Relaxed structures: Sc6CuGa2

In Sc6CuGa2, every Sc atom was replaced by Ti or Zr. Each began in the structure of Sc6CuGa2, and the atoms and the lattice relaxed within its symmetry.

Sc6CuGa2 (P-62m), relaxed in r2SCAN (VASP):
{"group": "P-62m", "cell": {"a": 7.866, "c": 3.49}, "sites": [["Cu", "1a", 0, 0, 0], ["Ga", "2d", "1/3", "2/3", 0.5], ["Sc", "3f", 0, 0.3951, 0], ["Sc", "3g", 0, 0.7401, 0.5]]}

Sc6CuGa2 (P-62m), relaxed in PBEsol (GPAW):
{"group": "P-62m", "cell": {"a": 7.852, "c": 3.37}, "sites": [["Cu", "1a", 0, 0, 0], ["Ga", "2d", "1/3", "2/3", 0.5], ["Sc", "3f", 0, 0.3942, 0], ["Sc", "3g", 0, 0.7383, 0.5]]}

Ti6CuGa2 (P-62m), relaxed in PBEsol (GPAW):
{"group": "P-62m", "cell": {"a": 7.26, "c": 3.103}, "sites": [["Cu", "1a", 0, 0, 0], ["Ga", "2d", "1/3", "2/3", 0.5], ["Ti", "3f", 0, 0.3949, 0], ["Ti", "3g", 0, 0.7319, 0.5]]}

Zr6CuGa2 (P-62m), relaxed in PBEsol (GPAW):
{"group": "P-62m", "cell": {"a": 7.739, "c": 3.387}, "sites": [["Cu", "1a", 0, 0, 0], ["Ga", "2d", "1/3", "2/3", 0.5], ["Zr", "3f", 0, 0.4027, 0], ["Zr", "3g", 0, 0.7374, 0.5]]}

Ti6CuGa2 (P-62m), held on the lattice of Sc6CuGa2, relaxed in r2SCAN (VASP):
{"group": "P-62m", "cell": {"a": 7.866, "c": 3.489}, "sites": [["Cu", "1a", 0, 0, 0], ["Ga", "2d", "1/3", "2/3", 0.5], ["Ti", "3f", 0, 0.3967, 0], ["Ti", "3g", 0, 0.7442, 0.5]]}

Ti6CuGa2 (P-62m), held on the lattice of Sc6CuGa2, relaxed in PBEsol (GPAW):
{"group": "P-62m", "cell": {"a": 7.852, "c": 3.37}, "sites": [["Cu", "1a", 0, 0, 0], ["Ga", "2d", "1/3", "2/3", 0.5], ["Ti", "3f", 0, 0.3962, 0], ["Ti", "3g", 0, 0.7377, 0.5]]}
